Relaxed structures: SnSi3H

The hydrogen that caps both faces of a (100) film of SnSi3 was replaced by F or Cl. The film has 40 atoms in its cell. They relaxed, at the in-plane lattice that an earlier step gave it.

A sheet of SnSi3H, relaxed in PBEsol:
40
Lattice="6.9321 0 0 0 8.082 0 0 0 27.3475" pbc="T T F"
H 6.15 0 6.489
H 2.017 2.119 6.916
H 6.052 4.041 6.942
H 2.017 5.962 6.916
Sn 5.995 0 8.209
Si 2.195 2.175 8.414
Si 5.797 4.041 8.43
Si 2.195 5.907 8.414
Si 3.503 4.041 8.967
Sn 3.383 0 9.119
Si 0.004 2.152 9.272
Si 0.004 5.93 9.272
Sn 3.627 4.041 11.525
Si 6.865 1.892 11.618
Si 6.865 6.19 11.618
Si 3.47 0 11.703
Si 1.183 0 12.273
Si 4.663 1.888 12.491
Sn 1.045 4.041 12.516
Si 4.663 6.194 12.491
Sn 1.278 0 14.832
Si 4.592 2.153 14.856
Si 4.592 5.929 14.856
Si 1.14 4.041 15.074
Si 5.785 4.041 15.644
Si 2.39 2.149 15.729
Si 2.39 5.933 15.729
Sn 5.628 0 15.823
Si 2.319 1.889 18.075
Si 2.319 6.193 18.075
Sn 5.872 4.041 18.228
Si 5.752 0 18.38
Si 3.458 0 18.918
Si 0.128 1.866 18.934
Si 0.128 6.216 18.934
Sn 3.26 4.041 19.138
H 3.203 0 20.405
H 0.306 1.922 20.432
H 0.306 6.16 20.432
H 3.105 4.041 20.858

A sheet of SnSi3H, relaxed in r2SCAN:
40
Lattice="6.9321 0 0 0 8.082 0 0 0 27.3475" pbc="T T F"
H 6.151 0 6.468
H 2.025 2.131 6.904
H 6.036 4.041 6.936
H 2.025 5.951 6.904
Sn 5.988 0 8.18
Si 2.196 2.177 8.389
Si 5.795 4.041 8.413
Si 2.196 5.905 8.389
Si 3.502 4.041 8.958
Sn 3.379 0 9.099
Si 0.005 2.149 9.251
Si 0.005 5.933 9.251
Sn 3.621 4.041 11.52
Si 6.867 1.893 11.604
Si 6.867 6.189 11.604
Si 3.471 0 11.692
Si 1.183 0 12.271
Si 4.664 1.889 12.486
Sn 1.044 4.041 12.513
Si 4.664 6.193 12.486
Sn 1.279 0 14.834
Si 4.591 2.152 14.861
Si 4.591 5.93 14.861
Si 1.14 4.041 15.076
Si 2.388 2.148 15.743
Si 5.784 4.041 15.655
Si 2.388 5.934 15.743
Sn 5.634 0 15.828
Si 2.318 1.892 18.097
Si 2.318 6.19 18.097
Sn 5.876 4.041 18.248
Si 5.753 0 18.39
Si 3.46 0 18.935
Si 0.127 1.864 18.958
Si 0.127 6.218 18.958
Sn 3.267 4.041 19.168
H 3.219 0 20.412
H 0.298 1.91 20.444
H 0.298 6.172 20.444
H 3.104 4.041 20.879

A sheet of SnSi3H, with F for the outermost H, relaxed in PBEsol:
40
Lattice="6.9321 0 0 0 8.082 0 0 0 27.6482" pbc="T T F"
F 6.116 0 6.528
F 2.007 2.117 6.947
F 2.007 5.965 6.947
F 6.042 4.041 6.977
Sn 5.971 0 8.457
Si 2.184 2.178 8.546
Si 2.184 5.904 8.546
Si 5.781 4.041 8.565
Si 3.497 4.041 9.081
Sn 3.334 0 9.275
Si 0.005 2.181 9.432
Si 0.005 5.901 9.432
Sn 3.635 4.041 11.653
Si 6.87 1.894 11.775
Si 6.87 6.188 11.775
Si 3.464 0 11.861
Si 1.179 0 12.43
Si 4.663 1.886 12.64
Si 4.663 6.196 12.64
Sn 1.057 4.041 12.665
Sn 1.266 0 14.983
Si 4.592 2.155 15.008
Si 4.592 5.927 15.008
Si 1.144 4.041 15.218
Si 5.791 4.041 15.787
Si 2.385 2.147 15.873
Si 2.385 5.935 15.873
Sn 5.62 0 15.995
Si 2.318 1.86 18.216
Si 2.318 6.222 18.216
Sn 5.921 4.041 18.373
Si 5.758 0 18.568
Si 3.474 0 19.083
Si 0.139 1.863 19.102
Si 0.139 6.219 19.102
Sn 3.284 4.041 19.191
F 3.213 0 20.671
F 0.316 1.924 20.702
F 0.316 6.158 20.702
F 3.139 4.041 21.12

A sheet of SnSi3H, with F for the outermost H, relaxed in r2SCAN:
40
Lattice="6.9321 0 0 0 8.082 0 0 0 27.6482" pbc="T T F"
F 6.17 0 6.512
F 1.994 2.139 6.932
F 1.994 5.943 6.932
F 6.047 4.041 6.974
Sn 5.971 0 8.429
Si 2.182 2.184 8.522
Si 2.182 5.898 8.522
Si 5.784 4.041 8.553
Si 3.497 4.041 9.072
Sn 3.332 0 9.243
Si 0.006 2.177 9.417
Si 0.006 5.905 9.417
Sn 3.625 4.041 11.65
Si 3.465 0 11.842
Si 6.87 1.895 11.765
Si 6.87 6.187 11.765
Si 1.18 0 12.426
Si 4.663 1.888 12.635
Si 4.663 6.194 12.635
Sn 1.052 4.041 12.666
Sn 1.27 0 14.983
Si 4.592 2.153 15.014
Si 4.592 5.929 15.014
Si 1.143 4.041 15.222
Si 5.79 4.041 15.806
Si 2.385 2.146 15.883
Si 2.385 5.936 15.883
Sn 5.63 0 15.999
Si 2.317 1.864 18.231
Si 2.317 6.218 18.231
Sn 5.923 4.041 18.406
Si 5.758 0 18.576
Si 3.471 0 19.095
Si 0.141 1.857 19.126
Si 0.141 6.225 19.126
Sn 3.284 4.041 19.219
F 3.208 0 20.674
F 0.329 1.902 20.717
F 0.329 6.18 20.717
F 3.085 4.041 21.136

A sheet of SnSi3H, with Cl for the outermost H, relaxed in PBEsol:
40
Lattice="6.9321 0 0 0 8.082 0 0 0 28.5445" pbc="T T F"
Cl 5.905 0 6.476
Cl 2.104 2.047 6.935
Cl 5.969 4.041 6.942
Cl 2.104 6.034 6.935
Sn 5.954 0 8.819
Si 2.214 2.167 8.995
Si 5.765 4.041 8.995
Si 2.214 5.915 8.995
Si 3.495 4.041 9.571
Sn 3.359 0 9.773
Si 0.008 2.168 9.832
Si 0.008 5.914 9.832
Sn 3.63 4.041 12.127
Si 6.867 1.89 12.195
Si 6.867 6.192 12.195
Si 3.465 0 12.34
Si 1.175 0 12.881
Si 4.667 1.887 13.091
Sn 1.046 4.041 13.104
Si 4.667 6.195 13.091
Sn 1.277 0 15.441
Si 4.588 2.154 15.454
Si 4.588 5.928 15.454
Si 1.148 4.041 15.664
Si 5.79 4.041 16.204
Si 2.388 2.151 16.35
Si 2.388 5.931 16.35
Sn 5.625 0 16.417
Si 2.315 1.873 18.712
Si 2.315 6.209 18.712
Sn 5.896 4.041 18.771
Si 5.76 0 18.974
Si 3.49 0 19.55
Si 0.109 1.874 19.55
Si 0.109 6.208 19.55
Sn 3.301 4.041 19.726
Cl 3.286 0 21.603
Cl 0.219 1.994 21.61
Cl 0.219 6.088 21.61
Cl 3.35 4.041 22.069

A sheet of SnSi3H, with Cl for the outermost H, relaxed in r2SCAN:
40
Lattice="6.9321 0 0 0 8.082 0 0 0 28.5445" pbc="T T F"
Cl 5.894 0 6.446
Cl 2.128 2.057 6.91
Cl 5.94 4.041 6.921
Cl 2.128 6.025 6.91
Sn 5.946 0 8.79
Si 2.218 2.17 8.969
Si 5.763 4.041 8.974
Si 2.218 5.912 8.969
Si 3.495 4.041 9.566
Sn 3.356 0 9.755
Si 0.011 2.165 9.806
Si 0.011 5.917 9.806
Sn 3.622 4.041 12.124
Si 6.868 1.892 12.18
Si 6.868 6.19 12.18
Si 3.465 0 12.327
Si 1.175 0 12.877
Si 4.667 1.888 13.086
Sn 1.043 4.041 13.103
Si 4.667 6.193 13.086
Sn 1.279 0 15.442
Si 4.588 2.153 15.459
Si 4.588 5.929 15.459
Si 1.148 4.041 15.668
Si 5.79 4.041 16.217
Sn 5.633 0 16.42
Si 2.387 2.149 16.365
Si 2.387 5.933 16.365
Si 2.312 1.876 18.738
Si 2.312 6.206 18.738
Sn 5.899 4.041 18.79
Si 5.76 0 18.979
Si 3.492 0 19.571
Si 0.105 1.871 19.576
Si 0.105 6.211 19.576
Sn 3.309 4.041 19.754
Cl 3.315 0 21.624
Cl 0.195 1.984 21.635
Cl 0.195 6.098 21.635
Cl 3.361 4.041 22.098
